Crystal record: ZnCdHg3S2Te3 (Pm)

ZnCdHg3S2Te3 was derived from Cd2Hg3S2Te3 (R3m; itself made from HgTe by substitution) by replacing 50% of the Cd by Zn in an ordered pattern.

r2SCAN: meta-GGA DFT (VASP), gave the structure
PBEsol: plane-wave DFT (VASP), relaxed for itself
PET-OMat-S+D3(BJ): machine-learned potential, relaxed for itself
PBE0-1/3: hybrid DFT (VASP), at the r2SCAN geometry

Computing times, on virtual CPUs of a shared AMD EPYC server
Method | k-points | One run
r2SCAN (VASP) | 5×3×1 | 5.6 min on 4 CPUs
PBEsol (VASP) | 5×3×1 | 5.6 min on 1 CPU
PBE0-1/3 (VASP) | 3×2×1 | 2.9 min on 16 CPUs
HSE06 (VASP) | 3×2×1 | 2.6 min on 16 CPUs
PET-OMat-S+D3(BJ) | n/a | under 1 s on 1 CPU
One run is the wall time to compute the 20-atom cell from scratch, at fixed geometry with those k-points, plus any analysis of its bands, orbitals and charges, which differs between methods.

Spin-orbit coupling is left out of the properties listed below, though the crystal holds Hg and Te. The formation energy's elemental references include the S8 molecule. PBE0-1/3 is a global hybrid on PBE, with a third of exact exchange in place of PBE0's quarter. PBE0-1/3 typically makes a semiconductor's gap 1.1 eV too wide.

Property | r2SCAN | PBEsol | PET-OMat-S+D3(BJ) | PBE0-1/3
Band gap (eV) | 0.00 | 0.00 | n/a | 0.42
Formation energy (eV/atom) | −0.358 | −0.268 | −0.259 | n/a
Volume per atom (Å³) | 30.02 | 29.25 | 29.65 | n/a

It has no band gap in r2SCAN.

At 0 K, PET-OMat-S+D3(BJ) finds a vibration that is very soft or unstable.

The crystal is monoclinic (Pm). Its primitive cell in fractional coordinates:
a, b, c = 4.385, 7.624, 18.148 Å; α, β, γ = 98.3°, 90°, 90°
S 0 0.9294 0.8443
S 0.5 0.4624 0.8313
S 0.5 0.0556 0.6666
S 0 0.5596 0.6721
Zn 0 0.9834 0.9736
Zn 0 0.6059 0.8014
Cd 0.5 0.497 0.9721
Cd 0.5 0.102 0.8077
Te 0.5 0.6586 0.4709
Te 0 0.1549 0.4703
Te 0 0.745 0.2477
Te 0.5 0.252 0.2512
Te 0 0.3254 0.0264
Te 0.5 0.8571 0.0292
Hg 0.5 0.7088 0.6293
Hg 0 0.2124 0.6287
Hg 0 0.7997 0.4033
Hg 0.5 0.3039 0.4071
Hg 0 0.3882 0.1816
Hg 0.5 0.8986 0.1852